Relaxed structures: ZrMo2S6

Sheets with different numbers of (001) layers were taken from layered ZrMo2S6, stacked as in the bulk. Indices refer to the conventional cell of the ordered crystal (Cm). On the hexagonal axes of the simpler crystal in which Zr and Mo aren't told apart, (001) is of the type {0001}. Each sheet stands free in vacuum, and its atoms and in-plane lattice relaxed.

A sheet of ZrMo2S6 (Cm), 1 layer, relaxed in PBE+D3(BJ) (VASP):
9
Lattice="5.7233 -0.0017 0 -2.8603 4.9574 0 0 0 16.0912" pbc="T T F"
S 3.691 -0.001 6.498
S 1.017 1.759 6.498
S -1.845 3.197 6.498
Zr 0 0 8.045
Mo 2.862 1.651 8.045
Mo 0.001 3.304 8.045
S 3.691 -0.001 9.592
S 1.016 1.759 9.592
S -1.845 3.197 9.592

A sheet of ZrMo2S6 (Cm), 2 layers, relaxed in PBE+D3(BJ) (VASP):
18
Lattice="5.7151 -0.0018 0 -2.8563 4.9505 0 0 0 21.9149" pbc="T T F"
S 3.685 0 6.474
S 1.015 1.759 6.474
S -1.842 3.193 6.475
Zr -0.001 0.001 8.018
Mo 2.857 1.65 8.029
Mo 0.001 3.301 8.029
S 3.691 0.001 9.567
S 1.01 1.754 9.567
S -1.843 3.195 9.567
S 2.74 1.645 12.349
S 0.063 3.4 12.349
S -2.795 4.844 12.346
Zr -0.949 1.645 13.894
Mo 1.908 3.296 13.883
Mo -0.949 4.947 13.883
S 2.733 1.645 15.441
S 0.067 3.406 15.441
S -2.791 4.837 15.441
